Relaxed structures: La2Zn5Sn

In La2Zn5Sn, one La atom in 8 (15-fold site) was replaced by Ca, Y or Ba. All runs used one cell of 32 atoms, in which the atoms and the lattice relaxed.

La2Zn5Sn (P21/m), relaxed in r2SCAN:
{"group": "P2_1/m", "cell": {"a": 4.54, "b": 9.099, "c": 8.663, "beta": 105.19}, "sites": [["La", "2a", 0, 0, 0], ["La", "2e", 0.2078, 0.25, 0.4155], ["Sn", "2e", 0.443, 0.75, 0.8856], ["Zn", "2e", 0.3961, 0.25, 0.7939], ["Zn", "4f", 0.1849, 0.6097, 0.3698], ["Zn", "4f", 0.3433, 0.5129, 0.6863]]}

La2Zn5Sn (P21/m), relaxed in PBEsol:
{"group": "P2_1/m", "cell": {"a": 4.492, "b": 9.003, "c": 8.548, "beta": 105.24}, "sites": [["La", "2a", 0, 0, 0], ["La", "2e", 0.208, 0.75, 0.4162], ["Sn", "2e", 0.4423, 0.25, 0.8848], ["Zn", "2e", 0.3981, 0.75, 0.7944], ["Zn", "4f", 0.1847, 0.109, 0.3692], ["Zn", "4f", 0.3426, 0.0138, 0.6854]]}

La2Zn5Sn (P21/m), relaxed in r2SCAN+rVV10:
{"group": "P2_1/m", "cell": {"a": 4.518, "b": 9.057, "c": 8.615, "beta": 105.2}, "sites": [["La", "2a", 0, 0, 0], ["La", "2e", 0.2078, 0.25, 0.4155], ["Sn", "2e", 0.4429, 0.75, 0.8855], ["Zn", "2e", 0.3962, 0.25, 0.7938], ["Zn", "4f", 0.1847, 0.6097, 0.3695], ["Zn", "4f", 0.3431, 0.5131, 0.6859]]}

Ca substituting for La (15-fold site) in La2Zn5Sn (P21/m), 1 in 8, relaxed in r2SCAN:
32
Lattice="2.2583 8.3286 0 -9.0371 0.001 0 4.5186 -0.0005 9.1088" pbc="T T T"
La -4.52 0.002 0.007
La 2.26 8.326 0.024
Zn -6.761 2.612 0.124
Zn -2.277 2.627 0.123
Zn -6.734 5.236 1.013
Zn -2.303 5.244 1.017
Sn -6.767 0.948 2.277
Sn -2.271 0.973 2.277
Ca -4.521 3.403 2.277
La 0.001 3.467 2.277
Zn -4.518 6.557 2.277
Zn -0.006 6.621 2.277
Zn -2.303 5.244 3.537
Zn 2.303 5.235 3.541
Zn -2.277 2.627 4.431
Zn 2.276 2.611 4.431
La -4.52 0.002 4.547
La 2.26 8.326 4.53
Zn -4.518 5.706 4.683
Zn -0.001 5.704 4.654
Zn 0.001 3.093 5.537
Zn -4.521 3.089 5.569
Zn -2.258 1.735 6.826
Zn 2.261 1.734 6.837
La -2.26 4.886 6.831
La 2.259 4.885 6.832
Sn -0.001 7.392 6.812
Sn 4.517 7.392 6.851
Zn -0.003 3.088 8.095
Zn 4.52 3.093 8.126
Zn 0.001 5.705 8.98
Zn 4.517 5.703 9.009

Ca substituting for La (15-fold site) in La2Zn5Sn (P21/m), 1 in 8, relaxed in PBEsol:
32
Lattice="2.2355 8.2189 0 -8.9409 -0.0002 0 4.4705 0.0001 9.0178" pbc="T T T"
La -4.471 0.002 0.003
La 2.236 8.215 0.021
Zn -6.691 2.582 0.131
Zn -2.25 2.598 0.13
Zn -6.667 5.17 0.997
Zn -2.273 5.18 1
Sn -6.697 0.936 2.254
Sn -2.245 0.964 2.254
Ca -4.472 3.368 2.254
La 0.002 3.421 2.254
Zn -4.465 6.476 2.254
Zn -0.008 6.535 2.254
Zn -2.273 5.18 3.509
Zn 2.274 5.17 3.512
Zn -2.25 2.598 4.379
Zn 2.25 2.582 4.378
La -4.471 0.002 4.506
La 2.236 8.215 4.487
Zn -4.47 5.63 4.645
Zn 0 5.622 4.618
Zn -4.473 3.045 5.508
Zn 0.003 3.045 5.48
Sn 0 7.287 6.746
Zn -2.234 1.708 6.758
Zn 2.237 1.708 6.769
La -2.235 4.816 6.762
La 2.235 4.816 6.765
Sn 4.47 7.287 6.781
Zn -0.002 3.045 8.018
Zn 4.473 3.045 8.046
Zn 0.001 5.63 8.881
Zn 4.47 5.622 8.909

Ca substituting for La (15-fold site) in La2Zn5Sn (P21/m), 1 in 8, relaxed in r2SCAN+rVV10:
32
Lattice="2.2475 8.2813 0 -8.9931 0.0009 0 4.4966 -0.0004 9.0673" pbc="T T T"
La -4.498 0.002 0.006
La 2.249 8.278 0.023
Zn -6.728 2.601 0.126
Zn -2.266 2.616 0.125
Zn -6.702 5.208 1.008
Zn -2.291 5.217 1.012
Sn -6.734 0.943 2.267
Sn -2.261 0.968 2.267
Ca -4.499 3.387 2.267
La 0.001 3.445 2.267
Zn -4.494 6.52 2.267
Zn -0.007 6.582 2.267
Zn -2.291 5.217 3.522
Zn 2.291 5.207 3.525
Zn -2.266 2.616 4.408
Zn 2.265 2.6 4.408
La -4.498 0.002 4.528
La 2.249 8.278 4.511
Zn -0.001 5.668 4.635
Zn -4.496 5.67 4.663
Zn -4.499 3.069 5.541
Zn 0.002 3.071 5.514
Zn -2.246 1.726 6.795
Zn 2.25 1.725 6.806
La -2.249 4.858 6.8
La 2.248 4.858 6.801
Sn -0.001 7.349 6.782
Sn 4.495 7.349 6.819
Zn -0.002 3.069 8.06
Zn 4.498 3.07 8.087
Zn 0 5.67 8.938
Zn 4.496 5.668 8.966

Y substituting for La (15-fold site) in La2Zn5Sn (P21/m), 1 in 8, relaxed in r2SCAN:
32
Lattice="2.2498 8.3242 0 -9.0125 0.0036 0 4.5062 -0.0018 9.0827" pbc="T T T"
La 2.249 8.317 0.017
Zn -6.736 2.62 0.137
Zn -2.277 2.632 0.136
Zn -6.719 5.221 1.008
Zn -2.293 5.226 1.01
Sn -6.735 0.953 2.271
Sn -2.28 0.975 2.271
Y -4.508 3.442 2.271
La 0.002 3.453 2.271
Zn -4.482 6.564 2.271
Zn -0.047 6.611 2.271
Zn -2.293 5.226 3.532
Zn 2.294 5.217 3.534
Zn -2.277 2.632 4.405
Zn 2.276 2.617 4.405
La -4.507 0.02 4.549
La 2.249 8.317 4.525
Zn -0.001 5.691 4.643
Zn -4.506 5.71 4.665
Zn -4.508 3.111 5.502
Zn -0.001 3.071 5.553
Zn -2.254 1.735 6.81
Zn 2.252 1.733 6.814
La -2.254 4.883 6.815
La 2.252 4.881 6.809
Sn -0.004 7.381 6.801
Sn 4.502 7.38 6.823
Zn -0.002 3.109 8.122
Zn 4.505 3.069 8.071
Zn 0 5.708 8.959
Zn 4.505 5.69 8.981
La -0.001 0.018 9.075

Y substituting for La (15-fold site) in La2Zn5Sn (P21/m), 1 in 8, relaxed in PBEsol:
32
Lattice="2.2277 8.2154 0 -8.9196 0.0024 0 4.4598 -0.0012 8.9912" pbc="T T T"
La 2.226 8.208 0.018
Zn -6.669 2.589 0.142
Zn -2.25 2.602 0.141
Zn -6.655 5.155 0.993
Zn -2.264 5.162 0.994
Sn -6.662 0.943 2.248
Sn -2.259 0.965 2.248
Y -4.461 3.404 2.248
La 0.002 3.407 2.248
Zn -4.432 6.484 2.248
Zn -0.044 6.527 2.248
Zn -2.264 5.162 3.501
Zn 2.264 5.153 3.503
Zn -2.25 2.602 4.354
Zn 2.25 2.587 4.353
La -4.46 0.02 4.508
La 2.226 8.208 4.478
Zn -4.459 5.632 4.625
Zn 0 5.613 4.606
Zn -4.461 3.066 5.446
Zn 0 3.026 5.49
Zn -2.231 1.708 6.741
Zn 2.228 1.707 6.745
La -2.23 4.814 6.746
La 2.229 4.813 6.741
Sn -0.003 7.278 6.734
Sn 4.457 7.277 6.753
Zn 4.46 3.025 7.997
Zn -0.001 3.065 8.041
Zn 0.001 5.631 8.862
Zn 4.459 5.611 8.881
La 0 0.019 8.979

Y substituting for La (15-fold site) in La2Zn5Sn (P21/m), 1 in 8, relaxed in r2SCAN+rVV10:
32
Lattice="2.2397 8.2782 0 -8.9697 0.003 0 4.4848 -0.0015 9.0422" pbc="T T T"
La 2.239 8.271 0.017
Zn -6.705 2.608 0.137
Zn -2.266 2.62 0.137
Zn -6.688 5.194 1.003
Zn -2.281 5.2 1.005
Sn -6.702 0.948 2.261
Sn -2.27 0.969 2.261
Y -4.486 3.423 2.261
La 0.002 3.432 2.261
Zn -4.459 6.528 2.261
Zn -0.045 6.574 2.261
Zn -2.281 5.2 3.516
Zn 2.281 5.191 3.518
Zn -2.266 2.62 4.384
Zn 2.265 2.605 4.384
La -4.486 0.019 4.53
La 2.239 8.271 4.504
Zn -4.484 5.676 4.645
Zn -0.001 5.658 4.625
Zn -4.486 3.091 5.479
Zn 0 3.051 5.528
Zn -2.243 1.726 6.779
Zn 2.242 1.724 6.784
La -2.243 4.856 6.785
La 2.242 4.855 6.779
Sn -0.003 7.34 6.771
Sn 4.482 7.338 6.792
Zn 4.484 3.05 8.036
Zn -0.001 3.089 8.085
Zn 0.001 5.674 8.918
Zn 4.484 5.656 8.939
La -0.001 0.018 9.033

Ba substituting for La (15-fold site) in La2Zn5Sn (P21/m), 1 in 8, relaxed in r2SCAN:
32
Lattice="2.2853 8.4062 0 -9.1421 0.0003 0 4.571 -0.0001 9.1353" pbc="T T T"
La -2.289 8.374 0.03
Zn -6.884 2.617 0.09
Zn -2.254 2.604 0.089
Zn -6.872 5.338 0.983
Zn -2.267 5.33 0.986
Sn -2.239 0.932 2.284
Sn -6.903 0.953 2.284
Ba -4.566 3.46 2.284
La -0.001 3.517 2.284
Zn -4.652 6.697 2.284
Zn 0.074 6.672 2.284
Zn -2.267 5.33 3.581
Zn 2.27 5.337 3.585
Zn -2.254 2.604 4.479
Zn 2.258 2.617 4.478
La -2.289 8.374 4.537
La 0.004 0.009 4.573
Zn -4.571 5.791 4.693
Zn 0.001 5.786 4.696
Zn 0.002 3.143 5.53
Zn -4.573 3.07 5.64
La -2.285 4.907 6.842
Sn -0.001 7.451 6.844
Zn -2.294 1.717 6.853
Zn 2.277 1.717 6.85
La 2.286 4.907 6.861
Sn 4.57 7.451 6.859
Zn -0.002 3.07 8.063
Zn 4.573 3.143 8.173
Zn 0 5.79 9.01
Zn 4.572 5.786 9.007
La -4.568 0.009 9.13

Ba substituting for La (15-fold site) in La2Zn5Sn (P21/m), 1 in 8, relaxed in PBEsol:
32
Lattice="2.2612 8.2858 0 -9.0406 -0.0012 0 4.5203 0.0006 9.0365" pbc="T T T"
La -2.262 8.255 0.031
Zn -6.803 2.589 0.1
Zn -2.234 2.578 0.1
Zn -6.792 5.262 0.967
Zn -2.246 5.254 0.969
Sn -2.21 0.932 2.259
Sn -6.83 0.95 2.259
Ba -4.516 3.421 2.259
La -0.001 3.474 2.259
Zn -4.581 6.603 2.259
Zn 0.064 6.583 2.259
Zn -2.246 5.254 3.549
Zn 2.249 5.263 3.551
Zn -2.234 2.578 4.418
Zn 2.238 2.59 4.418
La 0.004 0.007 4.525
La -2.262 8.255 4.487
Zn -4.52 5.695 4.654
Zn 0.001 5.692 4.651
Zn 0.003 3.087 5.471
Zn -4.521 3.025 5.564
Zn -2.267 1.69 6.778
Zn 2.254 1.69 6.777
La -2.259 4.83 6.769
La 2.261 4.83 6.786
Sn 0 7.335 6.77
Sn 4.52 7.336 6.785
Zn -0.001 3.025 7.99
Zn 4.523 3.088 8.084
Zn 0 5.695 8.901
Zn 4.521 5.692 8.904
La -4.516 0.006 9.029

Ba substituting for La (15-fold site) in La2Zn5Sn (P21/m), 1 in 8, relaxed in r2SCAN+rVV10:
32
Lattice="2.2745 8.3562 0 -9.0967 -0.0003 0 4.5484 0.0002 9.0924" pbc="T T T"
La -2.277 8.325 0.03
Zn -6.848 2.606 0.093
Zn -2.245 2.594 0.092
Zn -6.837 5.306 0.98
Zn -2.257 5.299 0.982
Sn -6.869 0.949 2.273
Sn -2.228 0.929 2.273
Ba -4.544 3.441 2.273
La -0.001 3.496 2.273
Zn 0.066 6.633 2.273
Zn -4.618 6.655 2.273
Zn -2.257 5.299 3.564
Zn 2.26 5.306 3.567
Zn -2.245 2.594 4.454
Zn 2.249 2.606 4.453
La -2.277 8.325 4.516
La 0.004 0.008 4.553
Zn -4.549 5.75 4.674
Zn 0.001 5.747 4.675
Zn 0.002 3.118 5.506
Zn -4.55 3.051 5.61
Zn -2.28 1.708 6.82
Zn 2.268 1.708 6.818
La -2.273 4.878 6.81
La 2.275 4.878 6.828
Sn -0.001 7.405 6.812
Sn 4.547 7.405 6.826
Zn -0.001 3.051 8.029
Zn 4.551 3.119 8.132
Zn 4.55 5.747 8.964
Zn 0 5.75 8.965
La -4.545 0.008 9.086
